MgSc2Sn (P4/mmm)

MgSc2Sn was modelled from MgSc2In (P4/mmm) by replacing In by Sn.

The geometry is from r2SCAN (our DFT code, 500 eV cutoff) under symmetry constraints. Values from the hybrid HSE06 (our DFT code) follow a separate relaxation.

Computing times, on virtual CPUs of a shared AMD EPYC server
Method | k-points | One run
r2SCAN (our DFT code) | 9×9×9 | 25 s on 1 CPU
LAK (VASP) | 9×9×9 | not given
HSE06 (our DFT code) | 7×7×7 | 46 s on 2 CPUs
One run is the wall time to compute the 4-atom cell from scratch, at fixed geometry with those k-points, plus any analysis of its bands, orbitals and charges, which differs between methods.

The plasma energy is the unscreened one, from the bands' slopes on the Fermi surface, which was sampled on a fine grid of its own, and not on the k-mesh. It is not the plasmon's energy, which is shifted by transitions between bands. Among metals that have been measured, Drude fits to optical data mostly come within 10% of such values for simple and noble metals. They are up to about 40% lower for transition metals and their compounds, and lower still for strongly correlated ones. The mean over directions is a root mean square. The resistivity is only the part that phonons cause in a perfect, ordered crystal, by the Boltzmann equation with harmonic phonons and no thermal expansion. In tests, half of 74 compounds measured 1.1 to 2 times r2SCAN's value, or 1.2 to 2.1 times PBEsol's, in part from their defects. A quarter measured more, carbides often several times as much, and a few about a third less than was computed. The mean over directions is the inverse of the mean conductivity, and is near a polycrystal's value. HSE06 tends to make a metal's bands too wide and its moments too large, so a GGA is often nearer to measurement.

Tetragonal, P4/mmm (No. 123), with a = 4.539 Å, c = 4.310 Å
Mg 1a (0, 0, 0)
Sc 2e (0, 1/2, 1/2)
Sn 1c (1/2, 1/2, 0)

Property | Method and value
Formation energy (eV/atom) | r2SCAN gives −0.462, HSE06 gives −0.449
Volume per atom (Å³) | r2SCAN gives 22.20, HSE06 gives 22.22
Resistivity from phonons at 300 K (mean over directions), in μΩ cm | r2SCAN gives 26.5
Drude plasma energy (mean over directions), in eV | r2SCAN gives 3.66

It has no band gap in r2SCAN, and the states at the Fermi level are mainly Sc d. It has none in HSE06 either.

At 0 K, r2SCAN finds no imaginary vibration in a supercell of 108 atoms.